Relaxed structures: NaHF2

In NaHF2, one Na atom in 8 was replaced by Li, Ca or Pt. All runs used one cell of 32 atoms, in which the atoms and the lattice relaxed.

Li substituting for Na in NaHF2 (R-3m), 1 in 8, relaxed in PBEsol (Quantum ESPRESSO):
{"group": "R-3m", "cell": {"a": 6.857, "c": 27.368}, "sites": [["F", "6c", 0, 0, 0.209], ["F", "6c", 0, 0, 0.2924], ["F", "18h", 0.0018, 0.5009, 0.7901], ["F", "18h", 0.0285, 0.5143, 0.7067], ["H", "6c", 0, 0, 0.2505], ["H", "18h", 0.0176, 0.5088, 0.7482], ["Li", "3a", 0, 0, 0], ["Na", "3b", 0, 0, 0.5], ["Na", "9d", 0, 0.5, 0.5], ["Na", "9e", 0, 0.5, 0]]}

Ca substituting for Na in NaHF2 (R-3m), 1 in 8, relaxed in PBEsol (Quantum ESPRESSO):
{"group": "R-3m", "cell": {"a": 7.179, "c": 27.374}, "sites": [["Ca", "3a", 0, 0, 0], ["F", "6c", 0, 0, 0.2083], ["F", "6c", 0, 0, 0.2925], ["F", "18h", 0.0022, 0.5011, 0.2083], ["F", "18h", 0.0152, 0.5076, 0.7073], ["H", "6c", 0, 0, 0.2501], ["H", "18h", 0.0045, 0.5023, 0.7519], ["Na", "3b", 0, 0, 0.5], ["Na", "9d", 0, 0.5, 0.5], ["Na", "9e", 0, 0.5, 0]]}

Pt substituting for Na in NaHF2 (R-3m), 1 in 8, spin-polarized, relaxed in PBEsol (Quantum ESPRESSO):
{"group": "C2/m", "cell": {"a": 12.292, "b": 6.991, "c": 9.981, "beta": 113.23}, "sites": [["F", "4i", 0.201, 0.5, 0.61], ["F", "4i", 0.2031, 0, 0.6225], ["F", "4i", 0.2054, 0.5, 0.1285], ["F", "4i", 0.2131, 0.5, 0.8446], ["F", "8j", 0.0388, 0.2381, 0.882], ["F", "8j", 0.0401, 0.2452, 0.3689], ["H", "4i", 0.2121, 0.5, 0.7342], ["H", "4i", 0.2492, 0, 0.7482], ["H", "8j", 0.0034, 0.239, 0.25], ["Na", "2b", 0, 0.5, 0], ["Na", "2c", 0, 0, 0.5], ["Na", "2d", 0, 0.5, 0.5], ["Na", "4e", 0.25, 0.25, 0], ["Na", "4f", 0.25, 0.25, 0.5], ["Pt", "2a", 0, 0, 0]]}
